Orthorhombic Ir4Ag2Rh from first principles

Ir4Ag2Rh was derived from Ir4Rh3 (I4/mmm) by replacing 66.7% of the Rh by Ag in an ordered pattern.

The geometry is from r2SCAN (our DFT code, 500 eV cutoff) under symmetry constraints. Single-point runs followed with the hybrid HSE06 (our DFT code) and BEEF-vdW (VASP). Values from the machine-learned potential PET-OMat-S follow a separate relaxation.

Computing times, on virtual CPUs of a shared AMD EPYC server
Method | k-points | One run
r2SCAN (our DFT code) | 8×9×8 | 3.3 min on 2 CPUs
r2SCAN (VASP) | 8×9×8 | not given
BEEF-vdW (VASP) | 8×9×8 | not given
r2SCAN+SOC (our DFT code) | 8×9×8 | 2.9 min on 12 CPUs
HSE06 (our DFT code) | 8×9×8 | 2.5 min on 16 CPUs
PET-OMat-S | n/a | under 1 s on 1 CPU
One run is the wall time to compute the 14-atom cell from scratch, at fixed geometry with those k-points, plus any analysis of its bands, orbitals and charges, which differs between methods.

HSE06 tends to make a metal's bands too wide and its moments too large, so a GGA is often nearer to measurement. BEEF-vdW is a GGA with nonlocal correlation for dispersion forces, fitted with surface chemistry in mind. The density of states is a broadened average over interpolated bands, and can be 20% or more from the value at the Fermi level itself.

Formation energy (eV/atom): r2SCAN gives 0.264, PET-OMat-S gives 0.243
Volume per atom (Å³): r2SCAN gives 15.00, PET-OMat-S gives 15.34
Bulk modulus (GPa): PET-OMat-S gives 202
Density of states within 0.4 eV of E_F (states/eV per atom): r2SCAN gives 1.00, HSE06 gives 0.75, BEEF-vdW gives 1.08

It has no band gap in r2SCAN, and the states at the Fermi level are mainly Ir d and Rh d. It has none in HSE06 either.

At 0 K, PET-OMat-S finds no imaginary vibration in a supercell of 56 atoms. In r2SCAN it is unstable against its elements.

Orthorhombic, Cmcm (No. 63), with a = 3.872 Å, b = 27.951 Å, c = 3.881 Å
Ag 4c (0, 1/4, 3/4), 4c (0, 0.0348, 1/4)
Rh 4c (0, 0.4604, 1/4)
Ir 4c (0, 0.1085, 3/4), 4c (0, 0.6088, 1/4), 4c (0, 0.1719, 1/4), 4c (0, 0.3269, 1/4)